Relaxed structures: CaF2

Superlattices of CaF2 and CdF2 were built with (110) interfaces. Each has n planes of Ca and then n of Cd, and n was varied. Each stands free: its atoms and lattice relaxed, so the two kinds of layer share one in-plane lattice. The two pure crystals are given unstrained, in the same structure.

CaF2 (Fm-3m), relaxed in r2SCAN+D4 (VASP):
{"group": "Fm-3m", "cell": {"a": 5.441}, "sites": [["Ca", "4a", 0, 0, 0], ["F", "8c", 0.25, 0.25, 0.25]]}

CaCdF4 (P4/mmm), 1 + 1 superlattice, relaxed in r2SCAN (our DFT code):
{"group": "P4/mmm", "cell": {"a": 3.829, "c": 5.416}, "sites": [["Ca", "1d", 0.5, 0.5, 0.5], ["Cd", "1a", 0, 0, 0], ["F", "4i", 0, 0.5, 0.2492]]}

CaCdF4 (P4/mmm), 1 + 1 superlattice, relaxed in PBEsol (our DFT code):
{"group": "P4/mmm", "cell": {"a": 3.822, "c": 5.405}, "sites": [["Ca", "1d", 0.5, 0.5, 0.5], ["Cd", "1a", 0, 0, 0], ["F", "4i", 0, 0.5, 0.2499]]}

CaCdF4 (P4/mmm), 1 + 1 superlattice, relaxed in r2SCAN+D4 (VASP):
{"group": "P4/mmm", "cell": {"a": 3.831, "c": 5.418}, "sites": [["Ca", "1d", 0.5, 0.5, 0.5], ["Cd", "1a", 0, 0, 0], ["F", "4i", 0, 0.5, 0.2495]]}

CaCdF4 (P4/mmm), 1 + 1 superlattice, relaxed in LDA (CP2K):
{"group": "P4/mmm", "cell": {"a": 3.788, "c": 5.358}, "sites": [["Ca", "1d", 0.5, 0.5, 0.5], ["Cd", "1a", 0, 0, 0], ["F", "4i", 0, 0.5, 0.2505]]}

CaCdF4 (Pmmn), 2 + 2 superlattice, relaxed in r2SCAN (our DFT code):
{"group": "Pmmn", "origin": 2, "cell": {"a": 3.825, "b": 5.415, "c": 7.665}, "sites": [["Ca", "2a", 0.25, 0.25, 0.6256], ["Cd", "2a", 0.25, 0.25, 0.1236], ["F", "4e", 0.25, 0.0011, 0.3739], ["F", "4e", 0.25, 0.5007, 0.8759]]}

CaCdF4 (Pmmn), 2 + 2 superlattice, relaxed in PBEsol (our DFT code):
{"group": "Pmmn", "origin": 2, "cell": {"a": 3.815, "b": 5.405, "c": 7.655}, "sites": [["Ca", "2a", 0.25, 0.25, 0.6252], ["Cd", "2a", 0.25, 0.25, 0.1237], ["F", "4e", 0.25, 0.0008, 0.3744], ["F", "4e", 0.25, 0.5003, 0.8754]]}

CdF2 (Fm-3m), relaxed in r2SCAN (our DFT code):
{"group": "Fm-3m", "cell": {"a": 5.388}, "sites": [["Cd", "4a", 0, 0, 0], ["F", "8c", 0.25, 0.25, 0.25]]}

CdF2 (Fm-3m), relaxed in r2SCAN+D4 (VASP):
{"group": "Fm-3m", "cell": {"a": 5.391}, "sites": [["Cd", "4a", 0, 0, 0], ["F", "8c", 0.25, 0.25, 0.25]]}

CdF2 (Fm-3m), relaxed in LDA (CP2K):
{"group": "Fm-3m", "cell": {"a": 5.34}, "sites": [["Cd", "4a", 0, 0, 0], ["F", "8c", 0.25, 0.25, 0.25]]}
